Relaxed structures: Mn3Co

One point defect at a time was put into Mn3Co: Mn vacancy (site 1 of 3); Co vacancy. The perfect cell has 32 atoms. Its lattice was held, and the atoms relaxed.

A neutral Mn vacancy (site 1 of 3) in Mn3Co (I4/mmm), 32-atom cell, spin-polarized, relaxed in PBEsol (doubtful):
{"group": "P-1", "cell": {"a": 6.943, "b": 6.943, "c": 7.356, "alpha": 103.65, "beta": 103.65, "gamma": 90.0}, "sites": [["Co", "2i", 0.1882, 0.4371, 0.7485], ["Co", "2i", 0.1888, 0.9369, 0.7488], ["Co", "2i", 0.3137, 0.5617, 0.2512], ["Co", "2i", 0.3144, 0.0637, 0.2513], ["Mn", "1a", 0, 0, 0], ["Mn", "1d", 0.5, 0, 0], ["Mn", "1e", 0.5, 0.5, 0], ["Mn", "2i", 0.061, 0.3157, 0.2439], ["Mn", "2i", 0.061, 0.8064, 0.2446], ["Mn", "2i", 0.124, 0.124, 0.4943], ["Mn", "2i", 0.1251, 0.6243, 0.4986], ["Mn", "2i", 0.2502, 0.7473, 0.0001], ["Mn", "2i", 0.2505, 0.2521, 0.9993], ["Mn", "2i", 0.3747, 0.874, 0.4973], ["Mn", "2i", 0.3771, 0.3766, 0.5058], ["Mn", "2i", 0.4374, 0.1851, 0.7494], ["Mn", "2i", 0.4374, 0.6899, 0.7504]]}

A neutral Co vacancy in Mn3Co (I4/mmm), 32-atom cell, spin-polarized, relaxed in PBEsol (doubtful):
31
Lattice="-6.9429 0 0 0 6.9429 0 1.7357 1.7357 -6.9343" pbc="T T T"
Mn -1.741 3.48 -6.93
Mn -3.463 5.202 -6.93
Mn -5.205 1.738 -5.235
Mn -1.739 1.737 -5.172
Co -3.479 3.464 -5.189
Co 0.006 3.465 -5.221
Mn -5.206 5.204 -5.172
Mn -1.739 5.204 -5.171
Co -3.478 6.949 -5.221
Co 0.007 6.95 -5.207
Mn -3.491 1.735 -3.471
Mn 0.02 1.736 -3.464
Mn -5.208 3.452 -3.471
Mn -1.735 3.457 -3.469
Mn -3.486 5.207 -3.469
Mn 0.012 5.205 -3.459
Mn -5.207 6.963 -3.464
Mn -1.738 6.955 -3.459
Co -5.205 1.738 -1.734
Co -1.736 1.738 -1.743
Mn -3.439 3.504 -1.728
Mn -0.034 3.505 -1.728
Co -5.205 5.207 -1.743
Mn -3.438 6.909 -1.728
Mn -0.03 6.913 -1.725
Mn -5.202 0.006 -0.001
Mn -6.937 1.741 -0.001
Mn -1.744 3.486 -0.006
Mn -3.457 5.199 -0.006
Mn -0.015 5.201 -0.012
Mn -1.742 6.928 -0.012
